Relaxed structures: TiSnS2Se2

In TiSnS2Se2 at 6 GPa, every Ti atom was replaced by V, Zr or Pt. Each began in the structure of TiSnS2Se2, and the atoms and the lattice relaxed at 6 GPa within its symmetry.

TiSnS2Se2 (Pm), at 6 GPa, relaxed in LDA (VASP):
{"group": "Pm", "cell": {"a": 5.304, "b": 3.452, "c": 6.277, "beta": 90.21}, "sites": [["S", "1a", 0.7348, 0, 0.3442], ["S", "1b", 0.7216, 0.5, 0.8133], ["Se", "1a", 0.2812, 0, 0.6503], ["Se", "1b", 0.2865, 0.5, 0.1943], ["Sn", "1a", 0.9946, 0, 0.9953], ["Ti", "1b", 0.9813, 0.5, 0.5025]]}

VSnS2Se2 (Pm), at 6 GPa, spin-polarized, relaxed in r2SCAN+D3(BJ) (our DFT code):
{"group": "Pm", "cell": {"a": 5.371, "b": 3.459, "c": 6.296, "beta": 90.61}, "sites": [["S", "1a", 0.7439, 0, 0.6521], ["S", "1b", 0.7306, 0.5, 0.1865], ["Se", "1a", 0.2714, 0, 0.3498], ["Se", "1b", 0.2799, 0.5, 0.8094], ["Sn", "1a", 0.9903, 0, 0.003], ["V", "1b", 0.9839, 0.5, 0.4993]]}

VSnS2Se2 (Pm), at 6 GPa, spin-polarized, relaxed in rVV10 (our DFT code):
{"group": "Pm", "cell": {"a": 5.396, "b": 3.476, "c": 6.483, "beta": 92.13}, "sites": [["S", "1a", 0.7465, 0, 0.6471], ["S", "1b", 0.7255, 0.5, 0.1945], ["Se", "1a", 0.2715, 0, 0.3574], ["Se", "1b", 0.285, 0.5, 0.7994], ["Sn", "1a", 0.9964, 0, 0.0052], ["V", "1b", 0.9751, 0.5, 0.4964]]}

VSnS2Se2 (Pm), at 6 GPa, spin-polarized, relaxed in HSE06+D3(BJ) (our DFT code):
{"group": "Pm", "cell": {"a": 5.159, "b": 3.454, "c": 6.244, "beta": 90.82}, "sites": [["S", "1a", 0.7328, 0, 0.6476], ["S", "1b", 0.722, 0.5, 0.1846], ["Se", "1a", 0.281, 0, 0.3499], ["Se", "1b", 0.289, 0.5, 0.8152], ["Sn", "1a", 0.9836, 0, 0.0012], ["V", "1b", 0.9917, 0.5, 0.5015]]}

ZrSnS2Se2 (Pm), at 6 GPa, relaxed in r2SCAN+D3(BJ) (our DFT code):
{"group": "Pm", "cell": {"a": 5.582, "b": 3.647, "c": 6.399, "beta": 91.55}, "sites": [["S", "1a", 0.7322, 0, 0.3256], ["S", "1b", 0.7371, 0.5, 0.8395], ["Se", "1a", 0.2776, 0, 0.6578], ["Se", "1b", 0.2751, 0.5, 0.1786], ["Sn", "1a", 0.0086, 0, 0.9945], ["Zr", "1b", 0.9693, 0.5, 0.504]]}

ZrSnS2Se2 (Pm), at 6 GPa, relaxed in rVV10 (our DFT code):
{"group": "Pm", "cell": {"a": 5.569, "b": 3.693, "c": 6.535, "beta": 91.63}, "sites": [["S", "1a", 0.729, 0, 0.3279], ["S", "1b", 0.7318, 0.5, 0.8367], ["Se", "1a", 0.2819, 0, 0.6545], ["Se", "1b", 0.2801, 0.5, 0.1849], ["Sn", "1a", 0.0134, 0, 0.9913], ["Zr", "1b", 0.9638, 0.5, 0.5047]]}

ZrSnS2Se2 (Pm), at 6 GPa, relaxed in HSE06+D3(BJ) (our DFT code):
{"group": "Pm", "cell": {"a": 5.489, "b": 3.603, "c": 6.302, "beta": 91.7}, "sites": [["S", "1a", 0.7264, 0, 0.3264], ["S", "1b", 0.7317, 0.5, 0.84], ["Se", "1a", 0.2843, 0, 0.6574], ["Se", "1b", 0.2791, 0.5, 0.1779], ["Sn", "1a", 0.0075, 0, 0.9941], ["Zr", "1b", 0.9709, 0.5, 0.5042]]}

PtSnS2Se2 (Pm), at 6 GPa, relaxed in r2SCAN+D3(BJ) (our DFT code):
{"group": "Pm", "cell": {"a": 5.104, "b": 3.663, "c": 6.301, "beta": 90.68}, "sites": [["Pt", "1b", 0.9946, 0.5, 0.4999], ["S", "1a", 0.7498, 0, 0.6461], ["S", "1b", 0.7213, 0.5, 0.1845], ["Se", "1a", 0.2624, 0, 0.3515], ["Se", "1b", 0.2871, 0.5, 0.8193], ["Sn", "1a", 0.9848, 0, 0.9987]]}

PtSnS2Se2 (Pm), at 6 GPa, relaxed in rVV10 (our DFT code):
{"group": "Pm", "cell": {"a": 5.054, "b": 3.749, "c": 6.457, "beta": 90.68}, "sites": [["Pt", "1b", 0.994, 0.5, 0.4998], ["S", "1a", 0.7438, 0, 0.6455], ["S", "1b", 0.7139, 0.5, 0.1854], ["Se", "1a", 0.269, 0, 0.3523], ["Se", "1b", 0.2942, 0.5, 0.8184], ["Sn", "1a", 0.9851, 0, 0.9987]]}

PtSnS2Se2 (Pm), at 6 GPa, relaxed in LDA (VASP):
{"group": "Pm", "cell": {"a": 4.793, "b": 3.679, "c": 6.342, "beta": 90.5}, "sites": [["Pt", "1b", 0.9931, 0.5, 0.4996], ["S", "1a", 0.7383, 0, 0.6447], ["S", "1b", 0.7064, 0.5, 0.1881], ["Se", "1a", 0.2753, 0, 0.3521], ["Se", "1b", 0.3021, 0.5, 0.8168], ["Sn", "1a", 0.9849, 0, 0.9986]]}

PtSnS2Se2 (Pm), at 6 GPa, relaxed in HSE06+D3(BJ) (our DFT code):
{"group": "Pm", "cell": {"a": 4.938, "b": 3.636, "c": 6.254, "beta": 90.6}, "sites": [["Pt", "1b", 0.9939, 0.5, 0.4999], ["S", "1a", 0.7451, 0, 0.6469], ["S", "1b", 0.7148, 0.5, 0.1843], ["Se", "1a", 0.2676, 0, 0.3512], ["Se", "1b", 0.2938, 0.5, 0.8189], ["Sn", "1a", 0.9847, 0, 0.9987]]}
